Monoclinic MoNi2P12 from first principles

The starting structure is that of MoMn2P12 (C2/c), with Mn replaced by Ni.

Method
VASP relaxed the atoms and the lattice in PBE, with PBE PAW potentials (P, Ni_pv, Mo_pv), a 520 eV cutoff, Gaussian smearing of 0.1 eV and 5×5×3 k-points along the computed cell's own vectors. The spins are collinear and spin–orbit coupling is left out, so no moment has an orbital part. An atom's moment is the part within a sphere round it, so the atoms' moments needn't add up to the cell's.

Computing times, on virtual CPUs of a shared server
Method | k-points | Work | Runs | Total CPU time
PBE (VASP) | 5×5×3 | 1 cell of 30 atoms, relaxed | 5 | 7.1 h
A total includes any relaxation, mostly from another method's geometry, and further runs for band edges, spin states, other properties or references, whose cells and meshes can differ.

The PBE formation energy is against the pure elements, each relaxed by the same method, and has no fitted corrections. In a test on known compounds, such values lay typically 0.05 eV per atom from measured enthalpies, and over 0.18 in one case of ten. It doesn't show whether the crystal is stable against other compounds.

Structure
The crystal is monoclinic (C2/c). Its 30-atom cell in POSCAR format:
MoNi2P12
1.0
8.2719 -2.8701 0.0898
8.2719 2.8701 0.0898
-4.684 0 9.3696
P Ni Mo
24 4 2
Direct
0.9617 0.584 0.9202
0.416 0.0383 0.5798
0.0383 0.416 0.0798
0.584 0.9617 0.4202
0.2982 0.5778 0.831
0.4222 0.7018 0.669
0.3132 0.9791 0.2443
0.0209 0.6868 0.2557
0.6868 0.0209 0.7557
0.9791 0.3132 0.7443
0.9379 0.0099 0.0796
0.9901 0.0621 0.4204
0.0621 0.9901 0.9204
0.0099 0.9379 0.5796
0.4539 0.3255 0.4998
0.6745 0.5461 0.0002
0.5461 0.6745 0.5002
0.3255 0.4539 0.9998
0.627 0.0077 0.1595
0.9923 0.373 0.3405
0.373 0.9923 0.8405
0.0077 0.627 0.6595
0.5778 0.2982 0.331
0.7018 0.4222 0.169
0.9776 0.3545 0.5441
0.6455 0.0224 0.9559
0.0224 0.6455 0.4559
0.3545 0.9776 0.0441
0.7025 0.2975 0.75
0.2975 0.7025 0.25

Spin moments in μB, in the same order of atoms:
PBE: 0.00 0.00 0.00 0.00 0.00 0.00 0.00 0.00 0.00 0.00 0.00 0.00 0.00 0.00 0.00 0.00 0.00 0.00 0.00 0.00 0.00 0.00 0.00 0.00 0.00 0.00 0.00 0.00 0.00 0.00

Results
Net spin moment of the 30-atom cell: PBE gives 0.00 μB
Formation energy: PBE gives −0.246 eV/atom
Volume: PBE gives 14.91 Å³ per atom

In PBE the state given has no atom with a moment of 0.1 μB or more, and no gap or one of under 0.1 eV. Its spins started with sizes of 1.5 μB on Ni. The crystal was first relaxed from a start with parallel spins, and two other patterns of signs were then tried at that geometry. Both ended with much the same moments as the first. An order that wasn't tried may lie lower. The relaxation kept the symmetry of the atoms and their starting spins. Any distortions of under 0.02 Å were then averaged out.